Hexagonal Ti2MoCN2 from first principles

Ti2MoCN2 was built from W2MoCN2 (P-6m2; itself made from WN by substitution) by replacing W by Ti.

How was it computed?
Structure relaxed by PBEsol in the program Quantum ESPRESSO. Relaxed separately: the machine-learned potential PET-OMat-S.

Computing times, on virtual CPUs of a shared server
Method | k-points | One run
PBEsol (Quantum ESPRESSO) | 16×16×5 | 2.1 min on 2 CPUs
PET-OMat-S | n/a | under 1 s on 1 CPU
One run is the wall time to compute the 6-atom cell from scratch, at fixed geometry with those k-points, plus any analysis of its bands, orbitals and charges, which differs between methods.

The density of states is a broadened average over interpolated bands, and can be 20% or more from the value at the Fermi level itself. The formation energy's elemental references include diamond-cubic C.

Where are the atoms?
data_Ti2MoCN2
_symmetry_space_group_name_H-M 'P-6m2'
_symmetry_Int_Tables_number 187
_cell_length_a 2.88
_cell_length_b 2.88
_cell_length_c 8.261
_cell_angle_alpha 90
_cell_angle_beta 90
_cell_angle_gamma 120
loop_
_atom_site_label
_atom_site_fract_x
_atom_site_fract_y
_atom_site_fract_z
C1 0.6667 0.3333 0
N1 0.6667 0.3333 0.3414
Mo1 0 0 0.5
Ti1 0 0 0.1603

What does the calculation predict?
Formation energy (eV/atom): PBEsol gives −0.905, PET-OMat-S gives −0.806
Volume per atom (Å³): PBEsol gives 9.89, PET-OMat-S gives 10.16
Bulk modulus (GPa): PET-OMat-S gives 267
Density of states at E_F (states/eV per atom): PBEsol gives 0.61

It has no band gap in PBEsol, and the states at the Fermi level are mainly Ti d.

What is known of its stability?
At 0 K, PET-OMat-S finds no imaginary vibration in a supercell of 24 atoms.